Relaxed structures: ZrCoGa

In ZrCoGa, a fraction x of the Co atoms was replaced by Fe. Every composition used one cell of 9 atoms with 3 of these sites, and the atoms and the lattice relaxed.

ZrCoGa (P-62m), relaxed in PBEsol (GPAW):
{"group": "P-62m", "cell": {"a": 6.878, "c": 3.309}, "sites": [["Co", "1a", 0, 0, 0], ["Co", "2d", "1/3", "2/3", 0.5], ["Ga", "3g", 0, 0.2622, 0.5], ["Zr", "3f", 0, 0.5971, 0]]}

Zr3Fe2CoGa3 (P-6), relaxed in r2SCAN (VASP):
{"group": "P-6", "cell": {"a": 7.001, "c": 3.248}, "sites": [["Co", "1b", 0, 0, 0.5], ["Fe", "1d", "1/3", "2/3", 0.5], ["Fe", "1e", "2/3", "1/3", 0], ["Ga", "3k", 0.4001, 0.0665, 0.5], ["Zr", "3j", 0.0683, 0.7317, 0]]}
